Relaxed structures: NaLiTaNbO6

Biaxial strain was applied to NaLiTaNbO6 in the (0001) plane. Positive strain is tensile. Indices refer to the conventional cell of the ordered crystal (R3). The atoms and the rest of the lattice relaxed, so that the only stress is the imposed one.

NaLiTaNbO6 (R3), -0.75% biaxial strain in the (0001) plane, relaxed in PBEsol (VASP):
{"group": "R3", "cell": {"a": 5.303, "c": 13.829}, "sites": [["Li", "3a", 0, 0, 0.7896], ["Na", "3a", 0, 0, 0.2646], ["Nb", "3a", 0, 0, 0.0028], ["O", "9b", 0.0603, 0.3374, 0.0712], ["O", "9b", 0.093, 0.7484, 0.5691], ["Ta", "3a", 0, 0, 0.4986]]}

NaLiTaNbO6 (R3), +0.75% biaxial strain in the (0001) plane, relaxed in PBEsol (VASP):
{"group": "R3", "cell": {"a": 5.384, "c": 13.708}, "sites": [["Li", "3a", 0, 0, 0.2097], ["Na", "3a", 0, 0, 0.738], ["Nb", "3a", 0, 0, 0.997], ["O", "9b", 0.0033, 0.4032, 0.2617], ["O", "9b", 0.0107, 0.5805, 0.7643], ["Ta", "3a", 0, 0, 0.5008]]}

NaLiTaNbO6 (R3), +1.5% biaxial strain in the (0001) plane, relaxed in PBEsol (VASP):
{"group": "R3", "cell": {"a": 5.424, "c": 13.656}, "sites": [["Li", "3a", 0, 0, 0.791], ["Na", "3a", 0, 0, 0.2609], ["Nb", "3a", 0, 0, 0.0031], ["O", "9b", 0.0752, 0.3363, 0.0717], ["O", "9b", 0.0992, 0.7555, 0.569], ["Ta", "3a", 0, 0, 0.4995]]}

NaLiTaNbO6 (R3), +1.5% biaxial strain in the (0001) plane, other dimensions held, relaxed in PBEsol (VASP):
{"group": "R3", "cell": {"a": 5.424, "c": 13.765}, "sites": [["Li", "3a", 0, 0, 0.7927], ["Na", "3a", 0, 0, 0.2617], ["Nb", "3a", 0, 0, 0.0031], ["O", "9b", 0.0772, 0.3363, 0.0713], ["O", "9b", 0.1005, 0.7568, 0.5685], ["Ta", "3a", 0, 0, 0.4994]]}
